Mn2P2S3Se3 (Cm)

The starting structure is that of MnPS3 (C2/m), with half of the S replaced by Se in one ordered arrangement.

VASP relaxed the cell in rev-vdW-DF2, with PBE PAW potentials (P, S, Mn_pv, Se), a 500 eV cutoff, Gaussian smearing of 0.02 eV. That geometry also served for the hybrid PBE0 (VASP) and rSCAN (GPAW).

Computing times, on virtual CPUs of a shared server
Method | k-points | One run
rev-vdW-DF2 (VASP) | 5×5×4 | not given
rSCAN (GPAW) | 5×5×4 | 8 min on 8 CPUs
PBE0 (VASP) | 3×3×2 | not given
One run is the wall time to compute the 10-atom cell from scratch, at fixed geometry with those k-points, plus any analysis of its bands, orbitals and charges, which differs between methods.

The PBE0 k-mesh misses a band edge, which was reached by a step of 0.15 eV along the rev-vdW-DF2 bands. The formation energy's elemental references include antiferromagnetic fcc Mn, orthorhombic P and the S8 molecule. In rev-vdW-DF2, the conduction edge lies off the points of symmetry and was only roughly located, which at times puts the electron mass 10% or more off. Bulk Mn2P2S3Se3 was computed with one antiparallel order, which can lower its symmetry. At its relaxed geometry under rev-vdW-DF2, the parallel order ends about 95 meV per magnetic atom higher, and no other order was tried. A review of the runs doubts the band gap from PBE0 (VASP), as the step to a band edge, which was taken from another method's bands, may not hold here.

Property | Method and value
Band gap (eV) | rev-vdW-DF2 gives 0.71, PBE0 gives 3.01, rSCAN gives 1.33
Formation energy (eV/atom) | rev-vdW-DF2 gives −0.339
Volume per atom (Å³) | rev-vdW-DF2 gives 21.61
Harmonic-mean electron mass (m_e) | rev-vdW-DF2 gives 1.605

In rev-vdW-DF2 the gap is indirect; the valence edge is mainly Mn d and Se p; the conduction edge is mainly Mn d.

{"space_group": "Cm (No. 8)", "abc_angstrom": [6.164, 10.687, 6.878], "angles": [90, 107.46, 90], "sites": [["P", "2a", 0.9532, 0, 0.8281], ["P", "2a", 0.0655, 0, 0.1671], ["S", "4b", 0.2472, 0.1628, 0.2445], ["S", "2a", 0.2554, 0, 0.7612], ["Mn", "4b", 0.4976, 0.1684, 0.0066], ["Se", "4b", 0.2424, 0.3289, 0.7402], ["Se", "2a", 0.7516, 0, 0.2612]]}